InAl2P2N (Imm2)

This crystal was modelled from InAl2P2As (Imm2; itself made from AlP by substitution) by replacing As by N.

Structure relaxed by r2SCAN in the program VASP. Also run on that structure: the hybrid HSE06 (VASP).

Computing times, on virtual CPUs of a shared Intel Xeon server
Method | k-points | One run
r2SCAN (VASP) | 7×7×7 | 2.8 min on 1 CPU
MN15-L (VASP) | 7×7×7 | 23 min on 1 CPU
CAM-B3LYP (VASP) | 4×4×4 | 6.3 min on 4 CPUs
HSE06 (VASP) | 4×4×4 | 3.2 min on 4 CPUs
One run is the wall time to compute the 6-atom cell from scratch, at fixed geometry with those k-points, plus any analysis of its bands, orbitals and charges, which differs between methods.

The formation energy's elemental references include orthorhombic P. For the thermal conductivity, force constants were fitted to randomly displaced supercells, with k-meshes of their own, for the phonons' Boltzmann equation with three-phonon, four-phonon and isotope scattering. The crystal is perfect, ordered and at its 0 K volume, and conduction and scattering by electrons are left out. With r2SCAN or PBEsol, half of about 90 measured crystals came within a fifth and nine in ten within a factor of 2, not counting the softest and most anharmonic, for which no value is given. Where no program gave Born charges under r2SCAN, PBEsol's were used, which in eleven tests changed a value by up to 4%. A random alloy can conduct several times less than an ordered one, and tens of times less if its masses differ widely. A learned potential lacks long-range dipole forces, and is typically 10 to 25% from DFT.

{"space_group": "Imm2 (No. 44)", "abc_angstrom": [3.769, 11.06, 5.256], "angles": [90, 90, 90], "sites": [["Al", "4d", 0, 0.3551, 0.9725], ["P", "4d", 0, 0.1728, 0.7337], ["N", "2b", 0.5, 0, 0.2876], ["In", "2a", 0, 0, 0.0499]]}

At 0 K, r2SCAN finds no imaginary vibration at the zone centre.

Method | Band gap (eV) | Formation energy (eV/atom) | Volume per atom (Å³) | Mean lattice thermal conductivity at 300 K (W/(m K))
r2SCAN | 1.33 | −0.685 | 18.26 | 29.7
HSE06 | 1.77 | n/a | n/a | n/a

In r2SCAN the valence edge is mainly P p. CAM-B3LYP typically makes a semiconductor's gap 2.5 eV too wide. The hybrid CAM-B3LYP in the program VASP disagrees on the band gap, giving 4.60 eV. PBEsol in the program VASP disagrees on the band gap, giving 0.84 eV.